Relaxed structures: SrZn2Sb2

Biaxial strain was applied to SrZn2Sb2 in the (0001) plane. Positive strain is tensile. The atoms and the rest of the lattice relaxed, so that the only stress is the imposed one.

SrZn2Sb2 (P-3m1), +1.5% biaxial strain in the (0001) plane, relaxed in r2SCAN (our DFT code):
{"group": "P-3m1", "cell": {"a": 4.575, "c": 7.655}, "sites": [["Sb", "2d", "1/3", "2/3", 0.2718], ["Sr", "1a", 0, 0, 0], ["Zn", "2d", "1/3", "2/3", 0.6357]]}

SrZn2Sb2 (P-3m1), +1.5% biaxial strain in the (0001) plane, relaxed in PBEsol (our DFT code):
{"group": "P-3m1", "cell": {"a": 4.543, "c": 7.521}, "sites": [["Sb", "2d", "1/3", "2/3", 0.2701], ["Sr", "1a", 0, 0, 0], ["Zn", "2d", "1/3", "2/3", 0.6379]]}

SrZn2Sb2 (P-3m1), +1.5% biaxial strain in the (0001) plane, relaxed in PBE (VASP):
{"group": "P-3m1", "cell": {"a": 4.628, "c": 7.671}, "sites": [["Sb", "2d", "1/3", "2/3", 0.2705], ["Sr", "1a", 0, 0, 0], ["Zn", "2d", "1/3", "2/3", 0.6377]]}

SrZn2Sb2 (P-3m1), +3% biaxial strain in the (0001) plane, relaxed in r2SCAN (our DFT code):
{"group": "P-3m1", "cell": {"a": 4.642, "c": 7.576}, "sites": [["Sb", "2d", "1/3", "2/3", 0.2718], ["Sr", "1a", 0, 0, 0], ["Zn", "2d", "1/3", "2/3", 0.6378]]}

SrZn2Sb2 (P-3m1), +3% biaxial strain in the (0001) plane, relaxed in PBEsol (our DFT code):
{"group": "P-3m1", "cell": {"a": 4.61, "c": 7.435}, "sites": [["Sb", "2d", "1/3", "2/3", 0.2702], ["Sr", "1a", 0, 0, 0], ["Zn", "2d", "1/3", "2/3", 0.641]]}

SrZn2Sb2 (P-3m1), +3% biaxial strain in the (0001) plane, relaxed in PBE (VASP):
{"group": "P-3m1", "cell": {"a": 4.696, "c": 7.587}, "sites": [["Sb", "2d", "1/3", "2/3", 0.2706], ["Sr", "1a", 0, 0, 0], ["Zn", "2d", "1/3", "2/3", 0.64]]}

SrZn2Sb2 (P-3m1), +4.5% biaxial strain in the (0001) plane, relaxed in r2SCAN (our DFT code):
{"group": "P-3m1", "cell": {"a": 4.71, "c": 7.494}, "sites": [["Sb", "2d", "1/3", "2/3", 0.2718], ["Sr", "1a", 0, 0, 0], ["Zn", "2d", "1/3", "2/3", 0.6396]]}

SrZn2Sb2 (P-3m1), +4.5% biaxial strain in the (0001) plane, relaxed in PBEsol (our DFT code):
{"group": "P-3m1", "cell": {"a": 4.677, "c": 7.338}, "sites": [["Sb", "2d", "1/3", "2/3", 0.2706], ["Sr", "1a", 0, 0, 0], ["Zn", "2d", "1/3", "2/3", 0.6444]]}

SrZn2Sb2 (P-3m1), +4.5% biaxial strain in the (0001) plane, relaxed in PBE (VASP):
{"group": "P-3m1", "cell": {"a": 4.765, "c": 7.49}, "sites": [["Sb", "2d", "1/3", "2/3", 0.271], ["Sr", "1a", 0, 0, 0], ["Zn", "2d", "1/3", "2/3", 0.6426]]}

SrZn2Sb2 (P-3m1), +4.5% biaxial strain in the (0001) plane, other dimensions held, relaxed in r2SCAN (our DFT code):
{"group": "P-3m1", "cell": {"a": 4.71, "c": 7.734}, "sites": [["Sb", "2d", "1/3", "2/3", 0.2741], ["Sr", "1a", 0, 0, 0], ["Zn", "2d", "1/3", "2/3", 0.636]]}

SrZn2Sb2 (P-3m1), +4.5% biaxial strain in the (0001) plane, other dimensions held, relaxed in PBEsol (our DFT code):
{"group": "P-3m1", "cell": {"a": 4.677, "c": 7.603}, "sites": [["Sb", "2d", "1/3", "2/3", 0.2731], ["Sr", "1a", 0, 0, 0], ["Zn", "2d", "1/3", "2/3", 0.6391]]}

SrZn2Sb2 (P-3m1), +4.5% biaxial strain in the (0001) plane, other dimensions held, relaxed in PBE (VASP):
{"group": "P-3m1", "cell": {"a": 4.765, "c": 7.756}, "sites": [["Sb", "2d", "1/3", "2/3", 0.2733], ["Sr", "1a", 0, 0, 0], ["Zn", "2d", "1/3", "2/3", 0.6384]]}
